Relaxed structures: La6RhCo2

Films of La6RhCo2 with (11-20) faces were cut to different thicknesses. Each has the bulk's composition, and bare surfaces. Indices refer to the conventional cell of the ordered crystal (P-31m). On the hexagonal axes of the simpler crystal in which Co and Rh aren't told apart, (11-20) is of the type {10-10}. The in-plane lattice was held at the bulk's, and all atoms relaxed.

The (11-20) surface of La6RhCo2 (P-31m), 3.5 Å film, relaxed in r2SCAN:
9
Lattice="6.714 0 0 0 12.3299 0 0 0 15.3904" pbc="T T F"
La 1.564 0 7.004
La 5.192 3.914 7.028
La 5.192 8.416 7.028
Co 0 2.101 7.695
Rh 0 6.165 7.695
Co 0 10.229 7.695
La 5.15 0 8.387
La 1.522 3.914 8.363
La 1.522 8.416 8.363

The (11-20) surface of La6RhCo2 (P-31m), 3.5 Å film, relaxed in PBEsol:
9
Lattice="6.4131 0 0 0 12.061 0 0 0 15.3904" pbc="T T F"
La 1.544 0 6.98
La 4.918 3.843 6.954
La 4.918 8.218 6.954
Co 0 2.021 7.695
Rh 0 6.03 7.695
Co 0 10.04 7.695
La 4.869 0 8.41
La 1.495 3.843 8.437
La 1.495 8.218 8.437

The (11-20) surface of La6RhCo2 (P-31m), 3.5 Å film, relaxed in r2SCAN+rVV10:
9
Lattice="6.5745 0 0 0 12.2407 0 0 0 15.3904" pbc="T T F"
La 1.561 0 6.994
La 5.07 3.891 6.976
La 5.07 8.35 6.976
Co 0 2.082 7.695
Rh 0 6.12 7.695
Co 0 10.159 7.695
La 5.014 0 8.396
La 1.504 3.891 8.414
La 1.504 8.35 8.414

The (11-20) surface of La6RhCo2 (P-31m), 7.0 Å film, relaxed in r2SCAN:
18
Lattice="6.714 0 0 0 12.3299 0 0 0 18.8719" pbc="T T F"
La 5.085 0 6.815
La 5.165 3.814 6.785
La 5.165 8.516 6.785
Co 6.457 2.111 7.545
Co 6.457 10.219 7.545
Rh 6.388 6.165 7.789
La 1.494 0 8.617
La 1.45 4.149 8.719
La 1.45 8.181 8.719
La 5.264 2.016 10.153
La 5.264 10.314 10.153
La 5.22 6.165 10.255
Rh 0.326 0 11.083
Co 0.257 4.054 11.327
Co 0.257 8.276 11.327
La 1.549 2.351 12.086
La 1.629 6.165 12.057
La 1.549 9.979 12.086

The (11-20) surface of La6RhCo2 (P-31m), 7.0 Å film, relaxed in PBEsol:
18
Lattice="6.4131 0 0 0 12.061 0 0 0 18.8719" pbc="T T F"
La 4.978 3.869 6.738
La 4.978 8.192 6.738
La 4.935 0 6.815
Rh 6.338 6.03 7.641
Co 6.244 2.005 7.7
Co 6.244 10.056 7.7
La 1.478 0 8.838
La 1.519 3.982 8.847
La 1.519 8.079 8.847
La 4.894 2.049 10.025
La 4.935 6.03 10.034
La 4.894 10.012 10.025
Rh 0.075 0 11.231
Co 0.169 4.026 11.172
Co 0.169 8.035 11.172
La 1.436 2.162 12.134
La 1.478 6.03 12.057
La 1.436 9.899 12.134

The (11-20) surface of La6RhCo2 (P-31m), 7.0 Å film, relaxed in r2SCAN+rVV10:
18
Lattice="6.5745 0 0 0 12.2407 0 0 0 18.8719" pbc="T T F"
La 5.017 0 6.775
La 5.052 3.775 6.76
La 5.052 8.466 6.76
Co 6.385 2.103 7.525
Co 6.385 10.138 7.525
Rh 6.237 6.12 7.796
La 1.527 0 8.616
La 1.44 4.14 8.753
La 1.44 8.101 8.753
La 5.135 1.98 10.119
La 5.135 10.26 10.119
La 5.047 6.12 10.256
Rh 0.337 0 11.076
Co 0.189 4.018 11.347
Co 0.189 8.223 11.347
La 1.522 2.346 12.112
La 1.557 6.12 12.097
La 1.522 9.895 12.112

The (11-20) surface of La6RhCo2 (P-31m), 10.4 Å film, relaxed in r2SCAN:
27
Lattice="6.714 0 0 0 12.3299 0 0 0 22.3535" pbc="T T F"
La 5.089 3.865 6.746
La 5.089 8.465 6.746
La 4.935 0 6.77
Co 6.305 2.084 7.565
Co 6.305 10.246 7.565
Rh 6.43 6.165 7.7
La 1.248 0 8.56
La 1.3 4.067 8.867
La 1.3 8.263 8.867
La 5.071 2.073 10.115
La 5.082 6.165 10.057
La 5.071 10.257 10.115
Rh 0 0 11.177
Co 0 4.09 11.177
Co 0 8.24 11.177
La 1.643 2.073 12.239
La 1.643 10.257 12.239
La 1.632 6.165 12.297
La 5.414 4.067 13.487
La 5.414 8.263 13.487
La 5.466 0 13.793
Rh 0.284 6.165 14.653
Co 0.409 2.084 14.789
Co 0.409 10.246 14.789
La 1.779 0 15.583
La 1.625 3.865 15.608
La 1.625 8.465 15.608

The (11-20) surface of La6RhCo2 (P-31m), 10.4 Å film, relaxed in PBEsol:
27
Lattice="6.4131 0 0 0 12.061 0 0 0 22.3535" pbc="T T F"
La 4.854 0 6.801
La 4.849 3.884 6.769
La 4.849 8.177 6.769
Rh 6.269 6.03 7.642
Co 6.159 2.012 7.691
Co 6.159 10.049 7.691
La 1.353 0 8.713
La 1.367 3.968 8.885
La 1.367 8.093 8.885
La 4.815 2.048 10.056
La 4.858 6.03 10.053
La 4.815 10.013 10.056
Rh 0 0 11.177
Co 0 4.024 11.177
Co 0 8.037 11.177
La 1.598 2.048 12.298
La 1.555 6.03 12.301
La 1.598 10.013 12.298
La 5.046 3.968 13.469
La 5.046 8.093 13.469
La 5.06 0 13.64
Co 0.254 2.012 14.663
Rh 0.144 6.03 14.712
Co 0.254 10.049 14.663
La 1.559 0 15.552
La 1.564 3.884 15.584
La 1.564 8.177 15.584

The (11-20) surface of La6RhCo2 (P-31m), 10.4 Å film, relaxed in r2SCAN+rVV10:
27
Lattice="6.5745 0 0 0 12.2407 0 0 0 22.3535" pbc="T T F"
La 4.987 3.857 6.737
La 4.987 8.383 6.737
La 4.866 0 6.753
Co 6.221 2.068 7.573
Co 6.221 10.173 7.573
Rh 6.347 6.12 7.698
La 1.279 0 8.598
La 1.323 4.034 8.878
La 1.323 8.206 8.878
La 4.943 2.061 10.088
La 4.958 6.12 10.051
La 4.943 10.18 10.088
Rh 0 0 11.177
Co 0 4.063 11.177
Co 0 8.178 11.177
La 1.632 2.061 12.265
La 1.616 6.12 12.303
La 1.632 10.18 12.265
La 5.251 4.034 13.476
La 5.251 8.206 13.476
La 5.295 0 13.756
Rh 0.228 6.12 14.655
Co 0.354 2.068 14.781
Co 0.354 10.173 14.781
La 1.709 0 15.6
La 1.588 3.857 15.617
La 1.588 8.383 15.617
